Relaxed structures: Ga6SeS5

In a sheet of Ga6SeS5, one Ga atom in 18 (site 3 of 6) was replaced by Zn or Cd. All runs used one cell of 36 atoms, in which the atoms and the in-plane lattice relaxed.

A sheet of Ga6SeS5, relaxed in LDA (GPAW):
36
Lattice="8.1346 7.051 0 -10.1717 3.5249 0 0 0 17.7817" pbc="T T F"
Se -6.106 4.308 6.515
Se 3.386 4.308 6.515
Se 2.707 7.834 6.515
S 0.649 1.953 6.683
S -2.685 3.139 6.669
S -0.03 5.478 6.683
S -3.364 6.664 6.669
S 6.128 6.665 6.669
S -0.709 9.004 6.683
Ga -3.36 1.181 7.737
Ga 2.68 2.344 7.746
Ga -4.039 4.706 7.737
Ga 2.001 5.87 7.746
Ga -4.718 8.231 7.737
Ga 1.322 9.395 7.746
Ga -0.001 0 7.768
Ga -0.68 3.525 7.768
Ga -1.359 7.05 7.768
Ga -3.384 1.176 10.149
Ga -4.063 4.702 10.149
Ga -4.742 8.227 10.149
Ga 0 0 10.178
Ga 2.707 2.349 10.157
Ga -0.679 3.525 10.178
Ga 2.028 5.875 10.157
Ga -1.358 7.051 10.178
Ga 1.349 9.4 10.157
S -1.36 1.566 11.249
S -4.745 2.742 11.218
S -8.132 3.918 11.243
S 1.36 3.918 11.243
S -2.039 5.091 11.249
S -5.424 6.267 11.218
S 4.068 6.268 11.218
S 0.681 7.443 11.243
S -2.718 8.617 11.249

Zn substituting for Ga (site 3 of 6) in a sheet of Ga6SeS5, 1 in 18, spin-polarized, relaxed in LDA (GPAW):
36
Lattice="8.1722 7.0828 0 -10.2184 3.5404 0 0 0 17.7817" pbc="T T F"
Se 2.726 7.87 6.447
S -2.699 3.149 6.612
Se -6.137 4.326 6.621
Se 3.399 4.327 6.621
S 6.154 6.698 6.612
S -0.038 5.512 6.692
S -3.373 6.695 6.678
S -0.716 9.032 6.692
S 0.654 1.962 6.793
Ga -3.378 1.186 7.685
Ga -4.011 4.715 7.739
Ga 1.995 5.951 7.741
Ga -4.7 8.297 7.739
Ga 1.335 9.38 7.741
Ga -0.73 3.561 7.768
Ga -1.369 7.081 7.79
Ga -2.083 10.587 7.768
Ga 2.692 2.355 7.857
Ga -3.4 1.181 10.107
Ga -4.043 4.718 10.146
Ga 2.025 5.944 10.148
Ga -4.73 8.282 10.146
Ga 1.36 9.398 10.148
Ga -0.718 3.561 10.171
Ga -1.365 7.082 10.21
Ga -2.072 10.592 10.171
Zn -7.49 5.902 10.317
S -8.181 3.895 11.127
S 1.342 3.969 11.127
S -5.406 6.304 11.121
S -1.375 1.571 11.207
S -4.761 2.747 11.179
S 4.09 6.305 11.179
S -2.047 5.118 11.28
S 0.68 7.476 11.273
S -2.727 8.652 11.28

Cd substituting for Ga (site 3 of 6) in a sheet of Ga6SeS5, 1 in 18, spin-polarized, relaxed in LDA (GPAW):
36
Lattice="8.2072 7.1145 0 -10.2627 3.5569 0 0 0 17.7817" pbc="T T F"
Se 2.734 7.905 6.483
S -2.711 3.166 6.643
Se -6.138 4.314 6.563
Se 3.426 4.386 6.563
S 6.181 6.725 6.643
S 0.62 1.964 6.732
S -0.038 5.536 6.694
S -3.388 6.726 6.68
S -0.72 9.074 6.694
Ga -3.391 1.191 7.707
Ga 2.699 2.364 7.672
Ga -4.038 4.746 7.744
Ga 1.999 5.962 7.749
Ga -4.727 8.322 7.744
Ga 1.33 9.435 7.749
Ga -0.72 3.578 7.771
Ga -1.375 7.113 7.787
Ga -2.08 10.639 7.771
Ga -3.414 1.187 10.121
Ga -0.71 3.585 10.179
Ga -4.063 4.751 10.154
Cd -7.523 5.929 10.246
Ga 2.024 5.961 10.159
Ga -1.37 7.114 10.206
Ga -4.748 8.308 10.154
Ga 1.352 9.446 10.159
Ga -2.068 10.637 10.179
S -1.373 1.58 11.197
S -4.786 2.765 11.168
S -8.254 3.805 11.232
S 1.272 4.073 11.232
S 4.106 6.327 11.168
S -5.316 6.354 11.221
S -2.055 5.139 11.258
S 0.684 7.51 11.254
S -2.74 8.694 11.258
